WCr2P3 (P-6m2)

WCr2P3 was derived from WMo2P3 (P-6m2; itself made from MoP by substitution) by replacing Mo by Cr.

Structure relaxed by PBEsol in our DFT code. Relaxed separately: the machine-learned potential PET-OMat-S and PBE+rVV10L (VASP).

Computing times, on virtual CPUs of a shared Intel Xeon (Granite Rapids) server
Method | k-points | One run
PBEsol (our DFT code) | 12×12×4 | 34 s on 1 CPU
PBE+rVV10L (VASP) | 12×12×4 | not given
PET-OMat-S | n/a | under 1 s on 1 CPU
One run is the wall time to compute the 6-atom cell from scratch, at fixed geometry with those k-points, plus any analysis of its bands, orbitals and charges, which differs between methods.

The density of states is a broadened average over interpolated bands, and can be 20% or more from the value at the Fermi level itself. The properties listed below are for a state with no moment on Cr. The formation energy's elemental references include orthorhombic P.

Property | PBEsol | PET-OMat-S | PBE+rVV10L
Formation energy (eV/atom) | −0.576 | −0.477 | −0.505
Volume per atom (Å³) | 12.72 | 13.09 | 13.02
Bulk modulus (GPa) | 229 | 200 | n/a
Density of states at E_F (states/eV per atom) | 0.54 | n/a | 0.56
Shear modulus (GPa) | 142 | 125 | n/a
Highest phonon at Γ (cm⁻¹) | 463 | 445 | n/a

It has no band gap in PBEsol, and the states at the Fermi level are mainly Cr d and W d.

At 0 K, PBEsol finds no imaginary vibration at the zone centre.

The crystal is hexagonal, P-6m2 (No. 187), with a = 3.112 Å, c = 9.097 Å. Its sites are P 2g (0, 0, 0.182), 1b (0, 0, 1/2); Cr 2i (2/3, 1/3, 0.340); W 1e (2/3, 1/3, 0).